Relaxed structures from a DFT study of InGaZnO4 (R3m) with Sn on 6.25% of the In sites (7.7×10²⁰ cm⁻³); crystal with Ga and Zn in separate layers, periodic array of neutral dopants, at the undoped r2SCAN lattice

They can include metastable forms, forms that only their symmetry keeps from distorting, and reference structures, such as a clean host or a free molecule. Many lattices were held, and may come from another functional.

A doped cell (16 Ga, 15 In, 64 O, 1 Sn and 16 Zn atoms), relaxed in r2SCAN on the undoped crystal's lattice:
112
Lattice="-6.6213 3.8228 8.5883 6.6213 3.8228 8.5883 0 7.6456 -8.5883" pbc="T T T"
O -0.011 7.636 -6.054
O 0.003 3.829 -4.11
O -1.737 6.737 -4.092
O 1.652 6.684 -4.11
O -3.311 9.463 -4.092
O -0.017 9.547 -4.096
O 3.311 9.552 -4.11
In 0.01 7.643 -3.044
O -0.017 5.744 -1.989
O -1.732 8.557 -1.99
O 1.647 8.6 -1.985
Zn 1.652 2.865 -0.005
Zn -3.311 5.737 0.011
Zn 0.001 5.734 -0.01
Zn 3.311 5.738 -0.005
Zn -4.963 8.6 0.011
Zn -1.658 8.6 0.011
Zn 1.659 8.6 -0.02
O -1.657 4.773 0.546
O 0.004 7.65 0.546
O -4.971 10.514 0.546
O -1.65 10.514 0.546
O 1.653 10.511 0.536
O 4.969 10.511 0.536
O -0.007 1.907 0.562
O 1.655 4.779 0.553
O -3.311 7.646 0.555
O 3.311 7.654 0.562
Ga -0.007 1.908 2.529
O -1.669 2.862 2.534
O 1.648 2.863 2.517
Ga -1.657 4.779 2.523
Ga 1.654 4.779 2.525
O -3.311 5.735 2.498
O -0.004 5.736 2.505
O 3.311 5.742 2.517
Ga -3.311 7.646 2.532
Ga -0.001 7.647 2.523
Ga 3.311 7.653 2.529
O -4.965 8.601 2.498
O -1.656 8.601 2.498
O 1.652 8.616 2.534
O 4.969 8.616 2.534
Ga -4.967 10.511 2.523
Ga -1.655 10.511 2.523
Ga 1.662 10.517 2.496
Ga 4.959 10.517 2.496
O -3.311 11.464 2.505
O 0.011 11.459 2.534
O 3.311 11.468 2.473
O -4.959 4.778 4.479
O -1.662 4.778 4.479
O 1.651 4.781 4.479
O 4.97 4.781 4.479
O -3.311 7.646 4.482
O -0.003 7.652 4.479
O 3.311 7.665 4.492
O -1.652 10.507 4.479
O 1.737 10.56 4.496
O 0.017 13.37 4.492
In -1.653 2.877 5.544
In 1.657 2.868 5.545
In -0.002 5.735 5.548
In 3.311 5.733 5.545
In 1.648 8.594 5.544
In 4.973 8.594 5.544
In -3.311 11.467 5.548
In -0.01 11.466 5.544
In -3.311 5.738 5.558
In -4.963 8.6 5.558
In -1.658 8.6 5.558
Sn 3.311 11.468 5.558
O -3.311 3.803 6.599
O -0.005 3.816 6.603
O 3.311 3.823 6.598
O -4.97 6.688 6.614
O -1.652 6.688 6.614
O 1.658 6.698 6.603
O 4.963 6.698 6.603
O -3.311 9.561 6.614
O 0.017 9.567 6.599
O 3.311 9.646 6.599
O -1.647 12.423 6.603
O 1.732 12.38 6.599
Zn -3.311 3.824 8.578
Zn 0 3.826 8.568
Zn 3.311 3.823 8.561
Zn -1.652 6.688 8.583
Zn 1.652 6.688 8.568
Zn 4.969 6.688 8.568
Zn -0.001 9.557 8.578
Zn -1.659 12.423 8.568
O -3.311 5.733 9.141
O 3.311 5.737 9.124
O -1.655 8.602 9.141
O 1.657 8.596 9.134
O -0.004 11.472 9.134
O 0.007 5.73 9.15
Ga -3.311 5.733 11.113
Ga 0.007 5.73 11.117
Ga 3.311 5.726 11.084
O -1.648 6.686 11.105
O 1.669 6.685 11.122
Ga -1.654 8.602 11.113
Ga 1.657 8.602 11.111
O 0.004 9.559 11.093
Ga 0.001 11.47 11.111
In -1.657 6.691 14.133
In 1.653 6.7 14.132
In 0.002 9.558 14.136
O 0.005 7.639 15.192
Zn 0 7.649 17.156
